Relaxed structures: TiCrN

Films of TiCrN with (100) faces were cut to different thicknesses. Each has the bulk's composition, and bare surfaces. Indices refer to the conventional cell of the ordered crystal (P4/nmm). The in-plane lattice was held at the bulk's, and all atoms relaxed.

TiCrN (P4/nmm), relaxed in PBEsol:
{"group": "P4/nmm", "origin": 2, "cell": {"a": 2.94, "c": 7.019}, "sites": [["Cr", "2c", 0.25, 0.25, 0.9205], ["N", "2c", 0.25, 0.25, 0.6442], ["Ti", "2c", 0.25, 0.25, 0.3466]]}

The (100) surface of TiCrN (P4/nmm), 4.4 Å film, spin-polarized, relaxed in PBEsol (doubtful):
9
Lattice="2.9399 0 0 0 7.0186 0 0 0 15.9356" pbc="T T F"
N 0 4.494 6.488
Ti 0 2.583 6.599
Cr 0 6.365 6.627
Cr 1.47 0.502 7.968
N 1.47 2.492 7.968
Ti 1.47 4.576 7.968
Ti 0 2.583 9.336
Cr 0 6.365 9.308
N 0 4.494 9.447

The (100) surface of TiCrN (P4/nmm), 5.9 Å film, spin-polarized, relaxed in PBEsol:
12
Lattice="2.9399 0 0 0 7.0186 0 0 0 17.4034" pbc="T T F"
N 0 4.575 6.518
Ti 0 2.643 6.561
Cr 0 6.428 6.615
Cr 1.47 0.565 7.919
N 1.47 2.513 7.899
Ti 1.47 4.597 7.992
Ti 0 2.421 9.411
N 0 4.506 9.505
Cr 0 6.454 9.484
Cr 1.47 0.591 10.788
Ti 1.47 4.375 10.842
N 1.47 2.443 10.885

The (100) surface of TiCrN (P4/nmm), 7.3 Å film, spin-polarized, relaxed in PBEsol (doubtful):
15
Lattice="2.9399 0 0 0 7.0186 0 0 0 18.8712" pbc="T T F"
N 0 4.508 6.497
Ti 0 2.582 6.606
Cr 0 6.382 6.622
Cr 1.47 0.523 7.939
N 1.47 2.486 7.924
Ti 1.47 4.587 7.942
Ti 0 2.454 9.436
N 0 4.498 9.436
Cr 0 6.421 9.436
Cr 1.47 0.523 10.932
N 1.47 2.486 10.947
Ti 1.47 4.587 10.929
Cr 0 6.382 12.249
Ti 0 2.582 12.265
N 0 4.508 12.375
